Relaxed structures: Zr2GaC

Films of Zr2GaC with (11-20) faces were cut to different thicknesses. Each has the bulk's composition, and bare surfaces. Indices refer to the conventional cell of the ordered crystal (R3m). The in-plane lattice was held at the bulk's, and all atoms relaxed.

The (11-20) surface of Zr2GaC (R3m), 4.9 Å film, relaxed in r2SCAN:
12
Lattice="7.4049 -0.005 0 -1.4817 5.5502 0 0 0 16.2855" pbc="T T F"
Zr 2.142 1.357 6.481
Zr -0.672 2.818 6.569
C -0.019 4.886 6.62
Ga 4.808 0.701 6.837
C 0.748 2.092 8.143
Ga 4.216 3.002 8.143
Zr 1.543 4.319 8.143
Zr 5.854 5.45 8.143
Ga 4.808 0.701 9.448
Zr -0.672 2.818 9.716
C -0.019 4.886 9.665
Zr 2.142 1.357 9.804

The (11-20) surface of Zr2GaC (R3m), 4.9 Å film, relaxed in PBEsol:
12
Lattice="7.3542 0 0 -1.4678 5.4982 0 0 0 16.2855" pbc="T T F"
Zr 2.128 1.371 6.508
Zr -0.669 2.787 6.588
C -0.012 4.847 6.63
Ga 4.78 0.67 6.838
C 0.746 2.069 8.143
Ga 4.181 2.992 8.143
Zr 1.529 4.273 8.143
Zr 5.823 5.405 8.143
Ga 4.78 0.67 9.447
Zr -0.669 2.787 9.698
C -0.012 4.847 9.655
Zr 2.128 1.371 9.777

The (11-20) surface of Zr2GaC (R3m), 6.6 Å film, relaxed in r2SCAN:
16
Lattice="7.4049 -0.005 0 -1.4817 5.5502 0 0 0 17.9283" pbc="T T F"
Zr 2.175 1.304 6.502
Zr -0.681 2.81 6.502
C 0.007 4.832 6.62
Ga 4.727 0.841 7.641
Ga 4.171 3.27 7.635
C 0.747 2.057 8.048
Zr 1.511 4.251 8.194
Zr 5.906 5.409 8.194
Zr 2.252 1.476 9.734
Zr 6.647 2.634 9.734
C 0.006 4.832 9.88
Ga 4.912 0.495 10.293
Ga 3.986 3.616 10.287
C 0.747 2.057 11.309
Zr 0.06 0.035 11.426
Zr 1.434 4.079 11.426

The (11-20) surface of Zr2GaC (R3m), 6.6 Å film, relaxed in PBEsol:
16
Lattice="7.3542 0 0 -1.4678 5.4982 0 0 0 17.9283" pbc="T T F"
Zr 2.158 1.31 6.531
Zr -0.672 2.767 6.53
C 0.01 4.788 6.63
Ga 4.701 0.826 7.644
Ga 4.138 3.254 7.636
C 0.743 2.039 8.07
Zr 1.498 4.208 8.2
Zr 5.875 5.367 8.2
Zr 2.231 1.459 9.728
Zr 6.609 2.618 9.728
C 0.009 4.788 9.859
Ga 4.872 0.505 10.293
Ga 3.967 3.575 10.285
C 0.744 2.038 11.299
Zr 0.062 0.018 11.398
Zr 1.424 4.059 11.398

The (11-20) surface of Zr2GaC (R3m), 8.2 Å film, relaxed in r2SCAN:
20
Lattice="7.4049 -0.005 0 -1.4817 5.5502 0 0 0 19.571" pbc="T T F"
Zr 2.191 1.407 6.519
Zr -0.735 2.847 6.519
C -0.013 4.902 6.564
Ga 4.696 0.933 7.706
Ga 4.166 3.315 7.706
C 0.728 2.127 8.073
Zr 1.449 4.298 8.12
Zr 5.93 5.501 8.12
Zr 2.26 1.545 9.786
Zr 6.601 2.703 9.786
C -0.013 4.902 9.786
Ga 3.69 4.899 9.786
C 0.728 2.127 11.498
Zr 1.449 4.298 11.451
Zr 5.93 5.501 11.451
Ga 4.696 0.933 11.865
Ga 4.166 3.315 11.865
C -0.013 4.902 13.007
Zr 2.191 1.407 13.052
Zr -0.735 2.847 13.052

The (11-20) surface of Zr2GaC (R3m), 8.2 Å film, relaxed in PBEsol:
20
Lattice="7.3542 0 0 -1.4678 5.4982 0 0 0 19.571" pbc="T T F"
Zr 2.171 1.412 6.556
Zr -0.722 2.803 6.556
C -0.009 4.857 6.584
Ga 4.672 0.917 7.709
Ga 4.131 3.298 7.71
C 0.725 2.108 8.105
Zr 1.441 4.26 8.129
Zr 5.895 5.454 8.129
Zr 2.247 1.53 9.786
Zr 6.557 2.685 9.786
C -0.009 4.857 9.786
Ga 3.668 4.857 9.786
Zr 1.441 4.26 11.442
Zr 5.895 5.454 11.442
C 0.725 2.108 11.466
Ga 4.672 0.917 11.862
Ga 4.131 3.298 11.861
Zr 2.171 1.412 13.015
Zr -0.722 2.803 13.015
C -0.009 4.857 12.987

The (11-20) surface of Zr2GaC (R3m), 9.9 Å film, relaxed in r2SCAN:
24
Lattice="7.4049 -0.005 0 -1.4817 5.5502 0 0 0 21.2138" pbc="T T F"
Zr 2.183 1.342 6.507
Zr -0.735 2.825 6.533
C -0.004 4.858 6.613
Ga 4.723 0.863 7.63
C 0.741 2.081 8.022
Ga 4.169 3.247 7.959
Zr 1.499 4.271 8.157
Zr 5.9 5.452 8.165
Zr 2.224 1.471 9.738
Zr -0.713 2.671 9.738
C -0.007 4.853 9.79
Ga 4.899 0.457 10.314
Ga 4.158 3.232 10.9
C 0.734 2.078 11.424
Zr 1.483 4.246 11.476
Zr -1.453 5.446 11.476
Zr 6.641 2.676 13.049
Zr 2.24 1.496 13.057
C 0 4.856 13.192
Ga 4.91 0.472 13.255
Ga 3.982 3.638 13.584
C 0.736 2.083 14.601
Zr 0.006 0.05 14.681
Zr 1.442 4.117 14.706

The (11-20) surface of Zr2GaC (R3m), 9.9 Å film, relaxed in PBEsol:
24
Lattice="7.3542 0 0 -1.4678 5.4982 0 0 0 21.2138" pbc="T T F"
Zr 2.153 1.37 6.542
Zr -0.738 2.807 6.586
C -0.001 4.836 6.63
Ga 4.69 0.865 7.561
C 0.735 2.081 8.066
Ga 4.134 3.234 8.109
Zr 1.481 4.25 8.171
Zr 5.866 5.427 8.175
Zr 2.214 1.467 9.747
Zr 6.644 2.65 9.75
C -0.009 4.816 9.796
Ga 4.915 0.288 10.138
Ga 4.181 3.037 11.075
C 0.725 2.066 11.417
Zr 1.481 4.216 11.467
Zr 5.911 5.399 11.464
Zr 2.215 1.501 13.042
Zr 6.6 2.678 13.039
Ga 4.868 0.485 13.104
C 0.001 4.83 13.148
Ga 3.956 3.614 13.653
Zr -0.004 0.058 14.628
C 0.733 2.087 14.584
Zr 1.42 4.119 14.672
